Crystal record: Pb4SeSTe2 (I-4)

This crystal was modelled from Cd2SeTe (I-42d) by replacing 50% of the Se by S in an ordered pattern, then replacing Cd by Pb.

Structure relaxed by r2SCAN in the program VASP. Also run on that structure: the hybrid HSE06 (VASP). Relaxed separately: PBEsol (VASP) and the machine-learned potential SevenNet-l3i5.

Computing times, on virtual CPUs of a shared Intel Xeon server
Method | k-points | One run
r2SCAN (VASP) | 6×6×6 | not given
r2SCAN (GPAW) | 6×6×6 | 22 min on 8 CPUs
PBEsol (VASP) | 6×6×6 | not given
MS1 (VASP) | 6×6×6 | not given
HSE06 (VASP) | 3×3×3 | not given
SevenNet-l3i5 | n/a | under 1 s on 1 CPU
One run is the wall time to compute the 8-atom cell from scratch, at fixed geometry with those k-points, plus any analysis of its bands, orbitals and charges, which differs between methods.

A machine-learned potential finds that this structure, once disturbed, distorts and gains at least 147 meV per atom. Spin-orbit coupling is left out of the properties listed below, though the crystal holds Pb and Te. The formation energy's elemental references include the S8 molecule.

The crystal is tetragonal (I-4). Its primitive cell in extended XYZ format, in Å:
8
Lattice="-3.4907 3.4907 7.007 3.4907 -3.4907 7.007 3.4907 3.4907 -7.007" pbc="T T T"
S 3.491 0 3.504
Se 0 0 7.007
Pb 1.79 1.531 5.212
Pb 5.022 1.7 1.795
Pb 1.7 1.96 -1.795
Pb -1.531 1.79 8.802
Te 0 3.491 3.504
Te 0 0 0

At 0 K, SevenNet-l3i5 finds it unstable, with imaginary vibration at the zone centre (down to 43i cm⁻¹).

Property | r2SCAN | HSE06 | PBEsol | SevenNet-l3i5
Band gap (eV) | 0.70 | 0.97 | 0.40 | n/a
Formation energy (eV/atom) | −0.348 | n/a | −0.187 | −0.320
Volume per atom (Å³) | 42.69 | n/a | 41.42 | 44.04
Harmonic-mean electron mass (m_e) | 0.457 | n/a | 0.456 | n/a

In r2SCAN the gap is indirect; the valence edge is mainly Te p, Pb s and S p; the conduction edge is mainly Pb p.